Computed properties of CsNaCuP (P21/m)

The starting structure is a calculated one from the Open Quantum Materials Database.

Method
GPAW relaxed the cell in PBEsol, with GPAW's PBE PAW data sets, plane waves to 550 eV, Gaussian smearing of 0.02 eV. That geometry also served for G0W0@HSE06 (VASP). A copy was also relaxed with the machine-learned potential MACE-MPA-0 and r2SCAN (GPAW).

Computing times, on virtual CPUs of a shared AMD EPYC server
Method | k-points | One run
PBEsol (GPAW) | 4×5×4 | 2.5 min on 2 CPUs
r2SCAN (GPAW) | 4×5×4 | 6.7 min on 8 CPUs
DD-RSH-CAM (VASP) | 2×3×3 | not given
HSE06 (VASP) | 3×3×3 | not given
G0W0@HSE06 (VASP) | 2×3×2 | not given
evGW0@r2SCAN (VASP) | 2×2×2 | not given
MACE-MPA-0 | n/a | under 1 s on 1 CPU
One run is the wall time to compute the 8-atom cell from scratch, at fixed geometry with those k-points, plus any analysis of its bands, orbitals and charges, which differs between methods. One run of DD-RSH-CAM (VASP) leaves out the run for its permittivity. Semilocal runs correct the energies, forces and stresses of HSE06 (VASP) for a coarse k-mesh, and a single run's time leaves them out.

The G0W0@HSE06 gap is rough, as its basis and k-mesh aren't fully converged. The formation energy's elemental references include orthorhombic P.

Properties
Band gap (eV): PBEsol gives 0.63, G0W0@HSE06 gives 1.55, r2SCAN gives 0.82
Formation energy (eV/atom): PBEsol gives −0.311, MACE-MPA-0 gives −0.319
Volume per atom (Å³): PBEsol gives 27.55, MACE-MPA-0 gives 28.73, r2SCAN gives 28.60
Bulk modulus (GPa): PBEsol gives 21, MACE-MPA-0 gives 21, r2SCAN gives 21
Harmonic-mean electron mass (m_e): PBEsol gives 0.226
Harmonic-mean hole mass (m_e): PBEsol gives 0.99

In PBEsol the gap is indirect; the valence edge is mainly Cu d and P p. The self-consistent evGW0@r2SCAN in the program VASP gives a band gap of 1.15 eV.

Stability
At 0 K, PBEsol finds no imaginary vibration at the zone centre.

Structure
Monoclinic, P21/m (No. 11), with a = 6.355 Å, b = 5.254 Å, c = 6.689 Å, β = 99.2°
Na 2e (0.422, 3/4, 0.088)
P 2e (0.250, 1/4, 0.172)
Cu 2a (0, 0, 0)
Cs 2e (0.781, 1/4, 0.451)